CaNdFeO4 (Cmc21)

The starting structure is Materials Project mp-1227142.

VASP relaxed the atoms and the lattice in PBE+U, with PBE PAW potentials (O, Ca_pv, Fe_pv, Nd_3), a 520 eV cutoff, Gaussian smearing of 0.05 eV, U = 5.3 eV on Fe d and 4×4×2 k-points along the computed cell's own vectors. r2SCAN was run once at that geometry, with no U, from the same starting spins. The spins are collinear and spin–orbit coupling is left out, so no moment has an orbital part. An atom's moment is the part within a sphere round it, so the atoms' moments needn't add up to the cell's. In a test, such moments on V to Ni lay typically 0.2 to 0.4 μB from measured ordered moments. In a test, a search of spin orders like the one below ended with antiparallel spins for three in four known antiferromagnets, and with parallel ones for seven in eight ferromagnets.

Computing times, on virtual CPUs of a shared server
Method | k-points | Work | Runs | Total CPU time
PBE+U (VASP) | 4×4×2 | 1 cell of 28 atoms, relaxed | 8 | 7.5 h
r2SCAN (VASP) | 4×4×2 | 1 cell of 28 atoms, fixed geometry | 1 | 1.7 h
A total includes any relaxation, mostly from another method's geometry, and further runs for band edges, spin states, other properties or references, whose cells and meshes can differ.

The 4f electrons of Nd are frozen in the core, as in Nd³⁺, so no computed moment includes theirs. By Hund's rules the free ion has 3.27 μB, from spin and orbit together, and a crystal's field can lower that. The PBE+U formation energy is against the pure elements, each relaxed by the same method but with no U on Fe. It includes the fitted corrections of Wang et al. (2021) that the Materials Project uses: −0.687 eV for each O and −2.256 eV for each Fe. In a test on known compounds, such values lay typically 0.05 eV per atom from measured enthalpies, and over 0.18 in one case of ten. It doesn't show whether the crystal is stable against other compounds.

Net spin moment of the 28-atom cell, without the 4f electrons of Nd: PBE+U gives 0.00 μB, r2SCAN gives 0.00 μB
Formation energy: PBE+U gives −2.919 eV/atom
Volume: PBE+U gives 13.13 Å³ per atom

In PBE+U the state given has antiparallel spins that cancel, and a gap at the computed k-points. Its spins started with sizes of 5 μB on Fe. The cell was doubled to hold this order. The crystal was first relaxed from a start with parallel spins, and two other patterns of signs were then tried at that geometry. The lower lay 172 meV per atom of Fe below the first state, so it was relaxed in its turn and is the one given. The first had parallel spins, with a net moment of 20.00 μB for this cell. An order that wasn't tried may lie lower. The relaxation kept the symmetry of the atoms and their starting spins. Any distortions of under 0.02 Å were then averaged out.

The crystal is orthorhombic (Cmc21). Its 28-atom cell in POSCAR format:
CaNdFeO4
1.0
5.4394 0 0
0 0 5.621
0 -12.0231 0
O Ca Fe Nd
16 4 4 4
Direct
0.5 0.4324 0.9207
0.5 0.5678 0.5753
0.5 0.9324 0.0793
0.5 0.0678 0.4247
0.7484 0.7512 0.7707
0.2516 0.2512 0.2293
0.7484 0.2512 0.2293
0.2516 0.7512 0.7707
0 0.4324 0.4207
0 0.5678 0.0753
0 0.9324 0.5793
0 0.0678 0.9247
0.2484 0.7512 0.2707
0.7516 0.2512 0.7293
0.2484 0.2512 0.7293
0.7516 0.7512 0.2707
0.5 0.5179 0.1037
0.5 0.0179 0.8963
0 0.5179 0.6037
0 0.0179 0.3963
0.5 0.4975 0.7532
0.5 0.9975 0.2468
0 0.4975 0.2532
0 0.9975 0.7468
0.5 0.4819 0.3897
0.5 0.9819 0.6103
0 0.4819 0.8897
0 0.9819 0.1103

Spin moments in μB, without the 4f electrons of Nd, in the same order of atoms:
PBE+U: 0.10 0.05 0.10 0.05 0.00 0.00 0.00 0.00 −0.10 −0.05 −0.10 −0.05 0.00 0.00 0.00 0.00 0.02 0.02 −0.02 −0.02 4.20 4.20 −4.20 −4.20 0.01 0.01 −0.01 −0.01
r2SCAN: 0.12 0.06 0.12 0.06 −0.01 −0.01 −0.01 −0.01 −0.12 −0.06 −0.12 −0.06 0.01 0.01 0.01 0.01 0.02 0.02 −0.02 −0.02 3.99 3.99 −3.99 −3.99 0.01 0.01 −0.01 −0.01